Computed properties of Sn2Sb2Se2Te3 (Cm)

This crystal was built from Ge2Sb2Se2Te3 (Cm; itself made from Ge2Sb2Te5 by substitution) by replacing Ge by Sn.

VASP relaxed the cell in PBEsol, with PBE PAW potentials (Se, Sn_d, Sb, Te), a 500 eV cutoff, Gaussian smearing of 0.02 eV. A copy was also relaxed with the machine-learned potential SevenNet-0.

Computing times, on virtual CPUs of a shared server
Method | k-points | One run
PBEsol (VASP) | 5×5×4 | 4.6 min on 1 CPU
SevenNet-0 | n/a | under 1 s on 1 CPU
One run is the wall time to compute the 9-atom cell from scratch, at fixed geometry with those k-points, plus any analysis of its bands, orbitals and charges, which differs between methods.

The crystal is monoclinic (Cm). Its primitive cell in extended XYZ format, in Å:
9
Lattice="6.8096 -3.0093 0.0728 6.8096 3.0093 0.0728 -6.7304 0 6.6421" pbc="T T T"
Sn 6.737 0 0.094
Sn 2.538 0 1.313
Se 1.297 0 3.953
Se 0.086 0 0.055
Sb -1.155 0 2.72
Sb 8.292 0 4.056
Te -2.655 0 5.296
Te 9.608 0 1.46
Te 5.468 0 2.86

At 0 K, SevenNet-0 finds it unstable, with imaginary vibration at the zone centre (down to 57i cm⁻¹).

Property | PBEsol | SevenNet-0
Formation energy (eV/atom) | −0.202 | −0.233
Volume per atom (Å³) | 30.57 | 33.06

It has no band gap in PBEsol.